Computed properties of TiHfIn (P4/nmm)

TiHfIn was derived from ScHfSn (P4/nmm) by replacing Sn by In, then replacing Sc by Ti.

VASP relaxed the cell in r2SCAN, with PBE PAW potentials (Ti_sv, In_d, Hf_pv), a 500 eV cutoff, Gaussian smearing of 0.1 eV. A copy was also relaxed with PBEsol (VASP), the machine-learned potential MACE-MPA-0 and SG4 (VASP).

Computing times, on virtual CPUs of a shared AMD EPYC server
Method | k-points | One run
r2SCAN (VASP) | 8×8×5 | not given
r2SCAN (GPAW) | 8×8×5 | 2.6 min on 6 CPUs
PBEsol (VASP) | 8×8×5 | not given
SG4 (VASP) | 8×8×5 | not given
MACE-MPA-0 | n/a | under 1 s on 1 CPU
PBEsol+DMFT (w2dynamics) | 8×8×6 | not given
One run is the wall time to compute the 6-atom cell from scratch, at fixed geometry with those k-points, plus any analysis of its bands, orbitals and charges, which differs between methods. DMFT's k-points and times are for primitive cells, which can have fewer atoms, and one run covers its bands and all the iterations of its loop.

SG4 is a GGA for solids, built on the semiclassical atom's expansion to fourth order. The density of states is a broadened average over interpolated bands, and can be 20% or more from the value at the Fermi level itself.

The crystal is tetragonal (P4/nmm). Its primitive cell in POSCAR format:
TiHfIn
1.0
4.1273 0 0
0 4.1273 0
0 0 7.5153
Ti In Hf
2 2 2
Direct
0.5 0 0.3151
0 0.5 0.6849
0.5 0 0.6972
0 0.5 0.3028
0 0 0
0.5 0.5 0

Property | Method and value
Formation energy (eV/atom) | r2SCAN gives −0.022, PBEsol gives 0.007, MACE-MPA-0 gives 0.015, SG4 gives 0.010
Volume per atom (Å³) | r2SCAN gives 21.34, PBEsol gives 20.72, MACE-MPA-0 gives 21.48, SG4 gives 20.82
Bulk modulus (GPa) | MACE-MPA-0 gives 97
Density of states at E_F (states/eV per atom) | r2SCAN gives 0.93, PBEsol gives 0.99, SG4 gives 0.99

It has no band gap in r2SCAN, and the states at the Fermi level are mainly Ti d and Hf d. Dynamical mean-field theory (PBEsol+DMFT in w2dynamics; U = 3.7 eV and J = 0.57 eV on Ti d) describes the paramagnet at 600 K. Such results depend on U and J. The paramagnet is a Fermi liquid. It has a mass enhancement of 1.2 and no large unscreened d moment.

At 0 K, MACE-MPA-0 finds no imaginary vibration in a supercell of 24 atoms.